Relaxed structures: MoB2

Hydrostatic pressure was applied to MoB2. The atoms and the lattice relaxed at each pressure.

MoB2 (P6/mmm), at 5 GPa, relaxed in PBEsol (VASP):
{"group": "P6/mmm", "cell": {"a": 3.007, "c": 3.259}, "sites": [["B", "2d", "1/3", "2/3", 0.5], ["Mo", "1a", 0, 0, 0]]}

MoB2 (P6/mmm), at 5 GPa, relaxed in PBE (Quantum ESPRESSO):
{"group": "P6/mmm", "cell": {"a": 3.013, "c": 3.3}, "sites": [["B", "2d", "1/3", "2/3", 0.5], ["Mo", "1a", 0, 0, 0]]}

MoB2 (P6/mmm), at 5 GPa, relaxed in LDA (CP2K):
{"group": "P6/mmm", "cell": {"a": 2.983, "c": 3.248}, "sites": [["B", "2d", "1/3", "2/3", 0.5], ["Mo", "1a", 0, 0, 0]]}

MoB2 (P6/mmm), at 10 GPa, relaxed in PBEsol (VASP):
{"group": "P6/mmm", "cell": {"a": 2.995, "c": 3.24}, "sites": [["B", "2d", "1/3", "2/3", 0.5], ["Mo", "1a", 0, 0, 0]]}

MoB2 (P6/mmm), at 10 GPa, relaxed in PBE (Quantum ESPRESSO):
{"group": "P6/mmm", "cell": {"a": 3.001, "c": 3.278}, "sites": [["B", "2d", "1/3", "2/3", 0.5], ["Mo", "1a", 0, 0, 0]]}

MoB2 (P6/mmm), at 10 GPa, relaxed in LDA (CP2K):
{"group": "P6/mmm", "cell": {"a": 2.971, "c": 3.229}, "sites": [["B", "2d", "1/3", "2/3", 0.5], ["Mo", "1a", 0, 0, 0]]}

MoB2 (P6/mmm), at 15 GPa, relaxed in PBEsol (VASP):
{"group": "P6/mmm", "cell": {"a": 2.983, "c": 3.222}, "sites": [["B", "2d", "1/3", "2/3", 0.5], ["Mo", "1a", 0, 0, 0]]}

MoB2 (P6/mmm), at 15 GPa, relaxed in PBE (Quantum ESPRESSO):
{"group": "P6/mmm", "cell": {"a": 2.989, "c": 3.257}, "sites": [["B", "2d", "1/3", "2/3", 0.5], ["Mo", "1a", 0, 0, 0]]}

MoB2 (P6/mmm), at 15 GPa, relaxed in LDA (CP2K):
{"group": "P6/mmm", "cell": {"a": 2.96, "c": 3.212}, "sites": [["B", "2d", "1/3", "2/3", 0.5], ["Mo", "1a", 0, 0, 0]]}

MoB2 (P6/mmm), at 20 GPa, relaxed in PBEsol (VASP):
{"group": "P6/mmm", "cell": {"a": 2.971, "c": 3.205}, "sites": [["B", "2d", "1/3", "2/3", 0.5], ["Mo", "1a", 0, 0, 0]]}

MoB2 (P6/mmm), at 20 GPa, relaxed in PBE (Quantum ESPRESSO):
{"group": "P6/mmm", "cell": {"a": 2.977, "c": 3.239}, "sites": [["B", "2d", "1/3", "2/3", 0.5], ["Mo", "1a", 0, 0, 0]]}

MoB2 (P6/mmm), at 20 GPa, relaxed in LDA (CP2K):
{"group": "P6/mmm", "cell": {"a": 2.949, "c": 3.196}, "sites": [["B", "2d", "1/3", "2/3", 0.5], ["Mo", "1a", 0, 0, 0]]}
